Relaxed structures from a DFT study of Ni on C's site in C (Fd-3m)

They can include metastable forms and reference structures, such as a clean host or a free molecule. Learned potentials proposed many of the starting structures, and made any amorphous part.

A periodic cell (C127Ni, charge -1, net moment 3 μB), relaxed in HSE06:
128
Lattice="7.1195 -7.1195 0 7.1195 0 7.1195 0 -7.1195 7.1195" pbc="T T T"
C 4.876 -3.985 1.33
C 3.132 -2.242 1.33
C 6.545 -5.655 1.464
C 1.461 -0.57 1.46
C 7.582 -8.477 2.247
C 5.759 -6.657 2.248
C 3.998 -4.892 2.226
C 2.225 -3.119 2.226
C 6.678 -7.562 3.115
C 4.876 -5.789 3.133
C 8.453 -5.786 3.116
C 3.113 -4.005 3.113
C 6.679 -3.986 3.132
C 1.33 -2.242 3.131
C 4.896 -2.223 3.112
C 3.132 -0.44 3.131
C 7.568 -10.234 4.004
C 5.786 -8.453 4.004
C 9.344 -8.456 4.008
C 4.003 -6.671 4.004
C 7.563 -6.674 4.004
C 2.225 -4.892 3.999
C 5.781 -4.892 4.009
C 4.003 -3.114 4.004
C 6.676 -9.344 4.894
C 4.896 -7.564 4.893
C 8.455 -7.564 4.895
C 3.132 -5.789 4.876
C 6.675 -5.784 4.895
C 10.235 -5.784 4.894
C 1.33 -3.987 4.876
C 4.896 -4.006 4.895
C 8.455 -4.004 4.894
C 3.113 -2.223 4.895
C 6.679 -2.242 4.876
C 4.876 -0.44 4.875
C 7.583 -11.991 5.76
C 5.786 -10.234 5.785
C 9.344 -10.229 5.781
C 4.005 -8.452 5.785
C 7.564 -8.453 5.784
C 11.118 -8.456 5.781
C 2.247 -6.656 5.761
C 5.784 -6.674 5.784
C 9.343 -6.674 5.784
C 4.008 -4.892 5.782
C 7.563 -4.894 5.784
C 5.781 -3.119 5.782
C 1.461 -5.658 6.548
C 6.545 -0.574 6.544
C 6.678 -11.122 6.676
C 4.896 -9.344 6.674
C 8.455 -9.343 6.674
C 3.118 -7.562 6.675
C 6.675 -7.564 6.674
C 10.233 -7.564 6.673
C 4.896 -5.784 6.674
C 8.454 -5.784 6.673
C 12.013 -5.787 6.676
C 3.132 -3.987 6.678
C 6.675 -4.005 6.674
C 10.235 -4.004 6.674
C 4.876 -2.243 6.678
C 8.454 -2.226 6.676
C 9.367 -11.991 7.546
C 12.879 -8.478 7.547
Ni 7.558 -13.794 7.564
C 5.759 -11.989 7.58
C 4.003 -10.234 7.567
C 7.563 -10.233 7.564
C 11.123 -10.234 7.56
C 2.247 -8.477 7.581
C 5.784 -8.453 7.564
C 9.342 -8.453 7.564
C 4.004 -6.674 7.564
C 7.563 -6.674 7.564
C 11.122 -6.674 7.564
C 5.784 -4.895 7.563
C 9.342 -4.895 7.563
C 7.563 -3.115 7.563
C 8.454 -11.122 8.451
C 6.675 -9.343 8.454
C 10.235 -9.344 8.453
C 4.896 -7.564 8.453
C 8.454 -7.564 8.454
C 12.013 -7.562 8.451
C 3.118 -5.786 8.452
C 6.675 -5.784 8.454
C 10.233 -5.784 8.454
C 4.896 -4.004 8.454
C 8.455 -4.005 8.453
C 6.678 -2.226 8.451
C 11.124 -12.015 9.342
C 5.781 -10.228 9.346
C 9.342 -10.234 9.342
C 12.905 -10.234 9.342
C 4.008 -8.456 9.345
C 7.563 -8.454 9.343
C 11.123 -8.452 9.341
C 5.784 -6.674 9.343
C 9.342 -6.674 9.343
C 7.564 -4.895 9.343
C 9.367 -13.812 9.366
C 7.548 -11.99 9.367
C 10.234 -11.125 10.232
C 8.455 -9.344 10.233
C 12.016 -9.343 10.232
C 6.675 -7.564 10.232
C 10.235 -7.564 10.233
C 4.896 -5.784 10.234
C 8.455 -5.784 10.232
C 6.676 -4.004 10.233
C 11.122 -13.797 11.123
C 9.342 -12.015 11.123
C 12.905 -12.015 11.124
C 7.561 -10.234 11.123
C 11.123 -10.234 11.123
C 5.781 -8.456 11.118
C 9.342 -8.452 11.123
C 7.563 -6.674 11.123
C 12.016 -11.125 12.014
C 10.234 -9.343 12.014
C 8.454 -7.562 12.011
C 6.678 -5.786 12.012
C 12.879 -13.811 12.879
C 11.123 -12.016 12.905
C 9.342 -10.234 12.905
C 7.548 -8.478 12.879

A periodic cell (C127Ni, charge -2, net moment 2 μB), relaxed in HSE06:
128
Lattice="7.1195 -7.1195 0 7.1195 0 7.1195 0 -7.1195 7.1195" pbc="T T T"
C 4.883 -3.992 1.326
C 3.133 -2.247 1.329
C 6.568 -5.683 1.437
C 1.453 -0.617 1.509
C 5.77 -6.656 2.239
C 4.003 -4.894 2.225
C 2.224 -3.122 2.228
C 7.583 -8.493 2.264
C 6.676 -7.566 3.117
C 4.883 -5.793 3.127
C 8.451 -5.789 3.116
C 3.114 -4.007 3.11
C 6.681 -3.99 3.129
C 1.324 -2.253 3.142
C 4.897 -2.223 3.113
C 3.133 -0.439 3.136
C 7.569 -10.234 4.004
C 5.782 -8.452 4.006
C 9.344 -8.458 4.011
C 4.005 -6.668 4
C 7.561 -6.676 4.005
C 2.224 -4.89 3.996
C 5.781 -4.893 4.006
C 4.003 -3.114 4.004
C 6.673 -9.344 4.894
C 4.891 -7.563 4.895
C 8.454 -7.564 4.897
C 3.133 -5.789 4.871
C 6.673 -5.785 4.894
C 10.236 -5.785 4.896
C 1.324 -3.976 4.865
C 4.897 -4.005 4.895
C 8.454 -4.005 4.894
C 3.114 -2.221 4.897
C 6.681 -2.239 4.879
C 4.883 -0.435 4.881
C 7.583 -11.975 5.744
C 5.782 -10.231 5.787
C 9.344 -10.226 5.779
C 7.561 -8.453 5.785
C 11.122 -8.454 5.783
C 3.995 -8.449 5.788
C 5.78 -6.673 5.785
C 9.343 -6.675 5.785
C 2.237 -6.642 5.754
C 4.006 -4.891 5.78
C 7.561 -4.895 5.784
C 5.781 -3.117 5.783
C 1.453 -5.611 6.498
C 6.568 -0.545 6.571
C 6.677 -11.121 6.671
C 4.89 -9.342 6.674
C 8.454 -9.342 6.673
C 3.102 -7.559 6.679
C 6.671 -7.564 6.674
C 10.236 -7.564 6.674
C 4.891 -5.784 6.674
C 8.454 -5.784 6.674
C 12.02 -5.787 6.676
C 3.133 -3.982 6.678
C 6.673 -4.005 6.674
C 10.236 -4.006 6.675
C 4.883 -2.237 6.682
C 8.451 -2.226 6.678
C 9.357 -11.985 7.531
C 12.89 -8.469 7.545
Ni 7.67 -13.793 7.563
C 5.77 -11.998 7.582
C 4.005 -10.238 7.569
C 7.561 -10.233 7.562
C 11.125 -10.23 7.558
C 2.237 -8.483 7.596
C 5.78 -8.453 7.564
C 9.342 -8.453 7.563
C 3.994 -6.674 7.563
C 7.561 -6.674 7.564
C 11.127 -6.674 7.563
C 5.78 -4.895 7.563
C 9.343 -4.896 7.564
C 7.561 -3.115 7.566
C 8.451 -11.122 8.448
C 3.102 -5.79 8.448
C 6.673 -9.343 8.453
C 10.236 -9.342 8.452
C 4.89 -7.564 8.453
C 8.454 -7.564 8.454
C 12.02 -7.561 8.45
C 6.671 -5.784 8.453
C 10.236 -5.785 8.453
C 4.891 -4.006 8.453
C 8.454 -4.007 8.454
C 6.676 -2.227 8.456
C 11.114 -12.018 9.339
C 5.781 -10.231 9.345
C 9.339 -10.233 9.339
C 12.902 -10.236 9.341
C 4.006 -8.457 9.347
C 7.561 -8.453 9.343
C 11.125 -8.451 9.34
C 5.78 -6.675 9.342
C 9.342 -6.673 9.342
C 7.561 -4.895 9.342
C 9.356 -13.825 9.374
C 7.543 -11.997 9.36
C 10.23 -11.125 10.232
C 8.454 -9.343 10.233
C 12.014 -9.343 10.233
C 6.673 -7.563 10.233
C 10.236 -7.563 10.232
C 4.891 -5.785 10.232
C 8.454 -5.783 10.231
C 6.673 -4.005 10.233
C 11.125 -13.799 11.128
C 9.34 -12.018 11.124
C 12.902 -12.016 11.121
C 7.56 -10.234 11.123
C 11.12 -10.234 11.123
C 5.781 -8.455 11.121
C 9.339 -8.449 11.122
C 7.561 -6.672 11.122
C 12.014 -11.124 12.014
C 10.23 -9.342 12.014
C 8.451 -7.559 12.011
C 6.676 -5.782 12.01
C 12.89 -13.812 12.887
C 11.125 -12.017 12.906
C 9.339 -10.235 12.907
C 7.543 -8.47 12.887

A periodic cell (C127Ni, charge -4), relaxed in HSE06:
128
Lattice="7.1195 -7.1195 0 7.1195 0 7.1195 0 -7.1195 7.1195" pbc="T T T"
C 4.875 -3.985 1.325
C 3.131 -2.241 1.323
C 6.538 -5.655 1.465
C 1.47 -0.582 1.472
C 7.59 -8.458 2.228
C 5.774 -6.645 2.232
C 3.999 -4.893 2.226
C 2.223 -3.116 2.226
C 6.681 -7.557 3.101
C 4.874 -5.793 3.133
C 8.452 -5.786 3.106
C 3.11 -4.007 3.111
C 6.684 -3.986 3.13
C 1.325 -2.244 3.133
C 4.896 -2.221 3.111
C 3.132 -0.433 3.131
C 7.579 -10.234 4.004
C 9.343 -8.456 4.005
C 5.79 -8.448 4
C 4.002 -6.665 4.002
C 7.563 -6.672 3.997
C 2.223 -4.893 4.002
C 5.779 -4.892 4.006
C 4.001 -3.114 4.004
C 6.677 -9.345 4.892
C 4.894 -7.564 4.892
C 8.453 -7.562 4.892
C 3.132 -5.795 4.877
C 6.675 -5.784 4.892
C 10.237 -5.786 4.893
C 1.326 -3.985 4.875
C 4.896 -4.007 4.896
C 8.458 -4.003 4.892
C 3.11 -2.222 4.897
C 6.684 -2.242 4.877
C 4.874 -0.435 4.875
C 7.59 -12.009 5.78
C 5.791 -10.237 5.789
C 9.343 -10.232 5.782
C 7.564 -8.454 5.783
C 11.119 -8.455 5.782
C 4.002 -8.448 5.79
C 5.782 -6.673 5.783
C 9.343 -6.674 5.782
C 2.231 -6.646 5.774
C 4.004 -4.893 5.782
C 7.563 -4.893 5.782
C 5.78 -3.117 5.781
C 1.47 -5.647 6.535
C 6.539 -0.574 6.543
C 6.68 -11.136 6.681
C 4.895 -9.346 6.673
C 8.453 -9.344 6.675
C 3.107 -7.561 6.676
C 6.674 -7.565 6.673
C 10.235 -7.563 6.674
C 4.892 -5.785 6.674
C 8.456 -5.782 6.672
C 12.024 -5.788 6.678
C 3.132 -3.987 6.685
C 6.675 -4.003 6.674
C 10.238 -4.004 6.674
C 4.875 -2.244 6.682
C 8.453 -2.217 6.675
C 9.353 -12.002 7.535
C 12.892 -8.463 7.533
Ni 7.585 -13.793 7.564
C 5.772 -12.005 7.594
C 4.002 -10.235 7.571
C 7.564 -10.241 7.565
C 11.121 -10.232 7.556
C 2.234 -8.465 7.592
C 5.782 -8.455 7.565
C 9.343 -8.455 7.563
C 3.996 -6.674 7.564
C 7.562 -6.674 7.564
C 11.129 -6.674 7.564
C 5.782 -4.894 7.562
C 9.343 -4.893 7.564
C 7.564 -3.108 7.562
C 12.024 -7.56 8.449
C 6.68 -2.212 8.446
C 8.452 -11.131 8.453
C 6.675 -9.346 8.453
C 10.238 -9.344 8.453
C 4.893 -7.563 8.453
C 8.456 -7.566 8.455
C 3.107 -5.786 8.45
C 6.674 -5.784 8.454
C 10.235 -5.785 8.453
C 4.894 -4.002 8.454
C 8.453 -4.003 8.452
C 11.121 -12.02 9.338
C 5.779 -10.231 9.345
C 9.338 -10.237 9.338
C 12.91 -10.231 9.338
C 4.003 -8.455 9.345
C 7.563 -8.455 9.344
C 11.128 -8.447 9.337
C 5.782 -6.676 9.345
C 9.343 -6.673 9.344
C 7.564 -4.894 9.344
C 9.351 -13.822 9.352
C 7.531 -12.001 9.357
C 10.234 -11.125 10.232
C 8.457 -9.345 10.236
C 12.019 -9.341 10.231
C 6.675 -7.564 10.235
C 10.237 -7.563 10.234
C 4.894 -5.784 10.236
C 8.453 -5.786 10.235
C 6.677 -4.003 10.235
C 11.122 -13.803 11.125
C 9.338 -12.02 11.12
C 12.91 -12.019 11.127
C 7.563 -10.234 11.123
C 11.125 -10.234 11.123
C 5.779 -8.455 11.121
C 9.338 -8.448 11.127
C 7.563 -6.676 11.131
C 12.018 -11.126 12.016
C 10.235 -9.342 12.015
C 8.452 -7.562 12.021
C 6.681 -5.791 12.027
C 12.893 -13.823 12.896
C 11.128 -12.02 12.909
C 9.338 -10.231 12.909
C 7.531 -8.467 12.89

A periodic cell (C127Ni, charge -3, net moment 1 μB), relaxed in HSE06:
128
Lattice="7.1195 -7.1195 0 7.1195 0 7.1195 0 -7.1195 7.1195" pbc="T T T"
C 4.875 -3.986 1.323
C 3.134 -2.243 1.323
C 6.533 -5.679 1.441
C 1.482 -0.597 1.488
C 7.589 -8.467 2.239
C 5.761 -6.65 2.236
C 3.997 -4.891 2.225
C 2.223 -3.116 2.225
C 6.677 -7.56 3.105
C 4.875 -5.794 3.13
C 8.45 -5.789 3.106
C 3.109 -4.006 3.11
C 6.68 -3.991 3.125
C 1.322 -2.244 3.134
C 4.895 -2.221 3.112
C 3.134 -0.434 3.134
C 7.574 -10.233 4.003
C 9.342 -8.455 4.006
C 5.787 -8.449 4.001
C 4.003 -6.665 4
C 7.561 -6.674 3.998
C 2.223 -4.891 4
C 5.777 -4.892 4.005
C 4 -3.113 4.003
C 6.675 -9.344 4.892
C 4.894 -7.562 4.89
C 8.452 -7.562 4.893
C 3.134 -5.793 4.872
C 6.672 -5.782 4.891
C 10.233 -5.784 4.891
C 1.322 -3.983 4.872
C 4.895 -4.004 4.895
C 8.453 -4.002 4.891
C 3.11 -2.22 4.896
C 6.68 -2.235 4.881
C 4.876 -0.432 4.877
C 7.589 -11.998 5.767
C 5.787 -10.235 5.786
C 9.342 -10.23 5.78
C 7.562 -8.453 5.783
C 11.117 -8.454 5.781
C 4.003 -8.449 5.787
C 5.781 -6.672 5.782
C 9.34 -6.673 5.782
C 2.243 -6.643 5.764
C 4.005 -4.891 5.78
C 7.56 -4.892 5.782
C 5.778 -3.114 5.783
C 1.482 -5.632 6.516
C 6.542 -0.542 6.57
C 6.677 -11.132 6.676
C 4.894 -9.345 6.673
C 8.452 -9.344 6.673
C 3.112 -7.561 6.675
C 6.672 -7.563 6.672
C 10.232 -7.563 6.673
C 4.893 -5.783 6.672
C 8.453 -5.782 6.672
C 12.013 -5.785 6.675
C 3.133 -3.983 6.682
C 6.673 -4.001 6.673
C 10.232 -4.001 6.673
C 4.876 -2.238 6.684
C 8.451 -2.215 6.678
C 9.363 -11.995 7.532
C 12.882 -8.463 7.539
Ni 7.625 -13.786 7.569
C 5.761 -12.001 7.587
C 4.003 -10.236 7.57
C 7.56 -10.238 7.562
C 11.123 -10.229 7.556
C 2.243 -8.471 7.593
C 5.782 -8.454 7.563
C 9.339 -8.454 7.562
C 3.999 -6.673 7.562
C 7.561 -6.673 7.563
C 11.121 -6.673 7.563
C 5.781 -4.892 7.562
C 9.34 -4.892 7.563
C 7.561 -3.107 7.563
C 8.45 -11.13 8.447
C 3.111 -5.786 8.45
C 6.678 -2.214 8.449
C 6.672 -9.345 8.453
C 10.232 -9.344 8.452
C 4.893 -7.563 8.453
C 8.452 -7.564 8.454
C 12.012 -7.56 8.45
C 6.672 -5.782 8.454
C 10.231 -5.783 8.453
C 4.894 -4.001 8.453
C 8.452 -4.002 8.452
C 11.121 -12.017 9.338
C 5.777 -10.231 9.344
C 9.336 -10.237 9.338
C 12.907 -10.229 9.339
C 4.005 -8.455 9.345
C 7.56 -8.454 9.343
C 11.12 -8.45 9.339
C 5.781 -6.674 9.343
C 9.34 -6.672 9.343
C 7.562 -4.893 9.343
C 9.362 -13.822 9.361
C 7.534 -12.004 9.352
C 10.232 -11.125 10.231
C 8.452 -9.344 10.233
C 12.015 -9.341 10.231
C 6.673 -7.562 10.235
C 10.233 -7.562 10.234
C 4.894 -5.783 10.235
C 8.452 -5.783 10.233
C 6.675 -4.001 10.234
C 11.123 -13.799 11.126
C 9.336 -12.017 11.118
C 12.907 -12.016 11.125
C 7.556 -10.232 11.123
C 11.121 -10.232 11.123
C 5.778 -8.453 11.121
C 9.336 -8.449 11.125
C 7.561 -6.673 11.128
C 12.014 -11.124 12.014
C 10.231 -9.34 12.015
C 8.451 -7.558 12.019
C 6.678 -5.786 12.02
C 12.882 -13.815 12.891
C 11.12 -12.016 12.906
C 9.336 -10.229 12.906
C 7.535 -8.46 12.894

A periodic cell (C127Ni, charge +2), relaxed in DD-RSH-CAM:
128
Lattice="7.1195 -7.1195 0 7.1195 0 7.1195 0 -7.1195 7.1195" pbc="T T T"
C 4.876 -3.986 1.347
C 3.132 -2.24 1.346
C 1.456 -0.559 1.448
C 6.543 -5.643 1.477
C 7.569 -8.471 2.241
C 5.768 -6.675 2.244
C 3.996 -4.892 2.227
C 2.225 -3.119 2.227
C 6.681 -7.562 3.125
C 4.876 -5.774 3.134
C 8.454 -5.788 3.125
C 3.114 -4.003 3.116
C 6.659 -3.985 3.135
C 1.341 -2.241 3.131
C 4.893 -2.224 3.115
C 3.132 -0.454 3.131
C 7.565 -10.235 4.005
C 5.784 -8.454 4.007
C 9.344 -8.456 4.009
C 4.003 -6.677 4.005
C 7.565 -6.674 4.012
C 2.225 -4.893 4
C 5.781 -4.894 4.013
C 4.003 -3.115 4.005
C 6.678 -9.343 4.895
C 4.897 -7.563 4.896
C 8.456 -7.565 4.899
C 3.131 -5.775 4.879
C 6.676 -5.784 4.899
C 10.234 -5.785 4.896
C 1.341 -3.989 4.879
C 4.893 -4.005 4.895
C 8.457 -4.006 4.896
C 3.114 -2.226 4.893
C 6.659 -2.244 4.875
C 4.877 -0.455 4.876
C 7.568 -11.998 5.769
C 5.785 -10.232 5.784
C 9.344 -10.229 5.783
C 4.007 -8.455 5.783
C 7.564 -8.454 5.786
C 11.116 -8.456 5.782
C 2.241 -6.676 5.771
C 5.785 -6.675 5.786
C 9.343 -6.673 5.785
C 4.009 -4.893 5.783
C 7.565 -4.895 5.786
C 5.781 -3.123 5.784
C 6.543 -0.587 6.535
C 1.456 -5.671 6.562
C 6.68 -11.114 6.676
C 4.898 -9.342 6.675
C 8.457 -9.341 6.675
C 3.127 -7.562 6.676
C 6.677 -7.563 6.675
C 10.23 -7.565 6.674
C 4.899 -5.784 6.674
C 8.455 -5.785 6.675
C 12.004 -5.788 6.677
C 3.131 -3.989 6.664
C 6.676 -4.009 6.675
C 10.234 -4.006 6.675
C 4.876 -2.243 6.663
C 8.454 -2.235 6.678
Ni 7.53 -13.794 7.564
C 5.769 -11.996 7.562
C 9.36 -12 7.569
C 4.004 -10.234 7.56
C 7.564 -10.227 7.565
C 11.123 -10.235 7.569
C 2.242 -8.468 7.561
C 5.786 -8.453 7.563
C 9.343 -8.454 7.566
C 12.888 -8.474 7.568
C 4.011 -6.675 7.565
C 7.564 -6.674 7.564
C 11.117 -6.674 7.564
C 5.785 -4.896 7.565
C 9.343 -4.895 7.564
C 7.565 -3.122 7.564
C 8.456 -11.112 8.452
C 6.676 -9.339 8.455
C 10.235 -9.343 8.454
C 4.9 -7.565 8.455
C 8.455 -7.563 8.453
C 12.004 -7.56 8.451
C 3.127 -5.787 8.453
C 6.677 -5.785 8.454
C 10.23 -5.784 8.455
C 4.897 -4.006 8.454
C 8.456 -4.009 8.455
C 6.681 -2.235 8.453
C 11.126 -12.013 9.346
C 5.781 -10.226 9.346
C 9.346 -10.231 9.346
C 12.904 -10.237 9.345
C 4.01 -8.455 9.346
C 7.565 -8.453 9.343
C 11.123 -8.454 9.345
C 5.785 -6.674 9.343
C 9.343 -6.675 9.344
C 7.564 -4.896 9.344
C 9.362 -13.792 9.358
C 7.573 -11.995 9.362
C 10.236 -11.124 10.235
C 8.456 -9.342 10.233
C 12.018 -9.343 10.233
C 6.676 -7.565 10.23
C 10.235 -7.563 10.233
C 4.898 -5.785 10.233
C 8.456 -5.784 10.231
C 6.678 -4.005 10.233
C 11.123 -13.79 11.124
C 9.345 -12.014 11.126
C 12.904 -12.013 11.123
C 7.572 -10.234 11.124
C 11.125 -10.233 11.123
C 5.781 -8.455 11.116
C 9.346 -8.455 11.121
C 7.564 -6.675 11.118
C 12.017 -11.123 12.013
C 10.236 -9.344 12.015
C 8.456 -7.561 12.003
C 6.68 -5.787 12.004
C 12.888 -13.793 12.886
C 11.123 -12.012 12.902
C 9.345 -10.236 12.904
C 7.572 -8.472 12.886

A periodic cell (C127Ni, charge +1, net moment 1 μB), relaxed in DD-RSH-CAM:
128
Lattice="7.1195 -7.1195 0 7.1195 0 7.1195 0 -7.1195 7.1195" pbc="T T T"
C 4.885 -3.992 1.338
C 3.131 -2.245 1.344
C 6.568 -5.683 1.439
C 1.436 -0.606 1.501
C 5.773 -6.677 2.241
C 4.003 -4.895 2.224
C 2.225 -3.124 2.23
C 7.57 -8.499 2.271
C 6.678 -7.57 3.13
C 4.885 -5.782 3.128
C 8.454 -5.79 3.127
C 3.118 -4.006 3.113
C 6.668 -3.992 3.128
C 1.335 -2.252 3.143
C 4.896 -2.225 3.115
C 3.132 -0.452 3.137
C 7.564 -10.234 4.005
C 5.779 -8.456 4.01
C 9.345 -8.459 4.016
C 4.005 -6.675 4.002
C 7.562 -6.677 4.013
C 2.225 -4.89 3.994
C 5.783 -4.895 4.01
C 4.005 -3.115 4.005
C 6.675 -9.343 4.897
C 4.892 -7.563 4.898
C 8.456 -7.565 4.901
C 3.132 -5.777 4.873
C 6.674 -5.786 4.9
C 10.234 -5.785 4.897
C 1.335 -3.977 4.866
C 4.897 -4.004 4.895
C 8.455 -4.007 4.897
C 3.118 -2.223 4.897
C 6.668 -2.237 4.881
C 4.885 -0.447 4.881
C 7.57 -11.97 5.739
C 5.779 -10.229 5.783
C 9.344 -10.224 5.78
C 3.997 -8.452 5.786
C 7.561 -8.452 5.787
C 11.123 -8.453 5.785
C 2.237 -6.66 5.755
C 5.781 -6.675 5.787
C 9.343 -6.674 5.787
C 4.009 -4.891 5.781
C 7.562 -4.896 5.787
C 5.784 -3.119 5.785
C 1.436 -5.623 6.509
C 6.568 -0.546 6.571
C 6.678 -11.111 6.669
C 4.892 -9.341 6.675
C 8.456 -9.339 6.674
C 3.111 -7.558 6.68
C 6.673 -7.563 6.676
C 10.234 -7.564 6.675
C 4.894 -5.784 6.675
C 8.454 -5.785 6.676
C 12.01 -5.786 6.676
C 3.132 -3.984 6.666
C 6.674 -4.009 6.676
C 10.234 -4.007 6.676
C 4.885 -2.237 6.671
C 8.454 -2.235 6.681
Ni 7.646 -13.794 7.564
C 5.775 -12.001 7.561
C 9.354 -11.988 7.552
C 4.005 -10.237 7.563
C 7.562 -10.227 7.562
C 11.124 -10.231 7.566
C 2.235 -8.48 7.577
C 5.781 -8.452 7.564
C 9.343 -8.452 7.565
C 12.894 -8.468 7.568
C 4 -6.674 7.564
C 7.562 -6.674 7.564
C 11.122 -6.674 7.564
C 5.781 -4.896 7.565
C 9.343 -4.897 7.564
C 7.562 -3.121 7.567
C 8.454 -11.114 8.448
C 3.111 -5.791 8.449
C 6.674 -9.34 8.453
C 10.234 -9.342 8.453
C 4.894 -7.564 8.454
C 8.454 -7.563 8.453
C 12.01 -7.563 8.453
C 6.673 -5.785 8.453
C 10.234 -5.785 8.454
C 4.892 -4.008 8.454
C 8.456 -4.01 8.455
C 6.678 -2.238 8.46
C 11.117 -12.016 9.343
C 5.784 -10.229 9.344
C 9.343 -10.232 9.343
C 12.899 -10.239 9.346
C 4.009 -8.457 9.348
C 7.562 -8.453 9.342
C 11.122 -8.454 9.344
C 5.781 -6.674 9.342
C 9.343 -6.675 9.342
C 7.561 -4.896 9.342
C 9.356 -13.808 9.373
C 7.57 -12.003 9.356
C 10.231 -11.125 10.234
C 8.455 -9.342 10.232
C 12.013 -9.345 10.235
C 6.674 -7.563 10.229
C 10.235 -7.563 10.232
C 4.892 -5.785 10.231
C 8.456 -5.783 10.228
C 6.675 -4.006 10.232
C 11.125 -13.793 11.127
C 9.343 -12.015 11.128
C 12.899 -12.012 11.119
C 7.569 -10.234 11.124
C 11.12 -10.234 11.124
C 5.784 -8.454 11.119
C 9.343 -8.453 11.121
C 7.562 -6.672 11.116
C 12.013 -11.123 12.013
C 10.231 -9.343 12.015
C 8.454 -7.558 12.002
C 6.678 -5.779 11.999
C 12.893 -13.791 12.888
C 11.122 -12.014 12.904
C 9.343 -10.237 12.905
C 7.57 -8.465 12.892

A periodic cell (C127Ni), relaxed in DD-RSH-CAM:
128
Lattice="7.1195 -7.1195 0 7.1195 0 7.1195 0 -7.1195 7.1195" pbc="T T T"
C 4.897 -4.002 1.331
C 3.129 -2.247 1.344
C 6.614 -5.733 1.396
C 1.395 -0.644 1.549
C 5.786 -6.678 2.233
C 4.011 -4.898 2.222
C 2.225 -3.128 2.234
C 7.566 -8.527 2.302
C 6.674 -7.579 3.135
C 4.896 -5.789 3.119
C 8.453 -5.793 3.131
C 3.123 -4.009 3.11
C 6.675 -3.999 3.122
C 4.9 -2.226 3.116
C 3.133 -0.452 3.142
C 1.327 -2.265 3.156
C 7.564 -10.234 4.005
C 5.773 -8.455 4.015
C 9.345 -8.463 4.021
C 4.008 -6.671 3.997
C 7.558 -6.68 4.016
C 2.225 -4.886 3.989
C 5.785 -4.896 4.006
C 4.007 -3.114 4.005
C 6.671 -9.342 4.897
C 4.885 -7.563 4.901
C 8.455 -7.567 4.903
C 3.133 -5.777 4.867
C 6.672 -5.787 4.9
C 10.235 -5.787 4.899
C 1.328 -3.964 4.853
C 4.899 -4.003 4.894
C 8.452 -4.007 4.898
C 3.123 -2.22 4.9
C 6.675 -2.231 4.888
C 4.896 -0.44 4.891
C 7.566 -11.94 5.707
C 2.225 -6.64 5.74
C 5.773 -10.226 5.783
C 9.344 -10.22 5.776
C 7.558 -8.451 5.788
C 11.13 -8.451 5.788
C 3.984 -8.448 5.791
C 5.776 -6.675 5.788
C 9.343 -6.675 5.789
C 4.008 -4.889 5.778
C 7.56 -4.897 5.788
C 5.786 -3.115 5.786
C 1.394 -5.585 6.46
C 6.614 -0.495 6.614
C 6.675 -11.108 6.66
C 4.885 -9.34 6.676
C 8.455 -9.337 6.673
C 3.09 -7.551 6.686
C 6.669 -7.563 6.677
C 10.238 -7.563 6.676
C 4.888 -5.784 6.675
C 8.454 -5.786 6.677
C 12.018 -5.785 6.675
C 3.13 -3.982 6.666
C 6.672 -4.008 6.678
C 10.236 -4.007 6.677
C 4.897 -2.227 6.678
C 8.451 -2.236 6.683
C 9.34 -11.979 7.532
Ni 7.805 -13.794 7.565
C 5.789 -12.011 7.56
C 4.007 -10.24 7.568
C 7.559 -10.227 7.559
C 11.126 -10.227 7.561
C 2.22 -8.489 7.597
C 5.775 -8.452 7.564
C 9.343 -8.451 7.564
C 12.909 -8.457 7.569
C 3.989 -6.674 7.564
C 7.559 -6.675 7.564
C 11.127 -6.674 7.564
C 5.776 -4.896 7.565
C 9.344 -4.897 7.566
C 7.558 -3.122 7.571
C 8.451 -11.114 8.445
C 3.091 -5.797 8.444
C 6.672 -9.341 8.451
C 10.235 -9.341 8.452
C 4.887 -7.565 8.455
C 8.454 -7.563 8.452
C 12.019 -7.564 8.454
C 6.669 -5.786 8.452
C 10.238 -5.786 8.453
C 4.884 -4.01 8.453
C 8.455 -4.011 8.456
C 6.675 -2.241 8.469
C 7.569 -12.012 9.35
C 11.104 -12.02 9.339
C 5.786 -10.233 9.343
C 9.34 -10.231 9.341
C 12.892 -10.243 9.345
C 7.56 -8.452 9.341
C 11.123 -8.453 9.343
C 5.776 -6.674 9.341
C 9.343 -6.674 9.34
C 7.558 -4.896 9.341
C 9.344 -13.828 9.389
C 4.007 -8.46 9.351
C 10.226 -11.126 10.233
C 8.453 -9.341 10.23
C 12.009 -9.346 10.236
C 6.672 -7.562 10.229
C 10.235 -7.562 10.229
C 4.885 -5.786 10.229
C 8.455 -5.782 10.225
C 6.671 -4.006 10.232
C 11.127 -13.797 11.132
C 9.34 -12.016 11.13
C 12.892 -12.012 11.114
C 7.567 -10.234 11.124
C 11.115 -10.234 11.124
C 5.786 -8.453 11.122
C 9.34 -8.451 11.119
C 7.559 -6.669 11.113
C 12.009 -11.122 12.012
C 10.226 -9.342 12.015
C 8.453 -7.555 11.999
C 6.674 -5.77 11.993
C 12.906 -13.789 12.896
C 11.123 -12.015 12.905
C 9.34 -10.237 12.907
C 7.569 -8.456 12.899
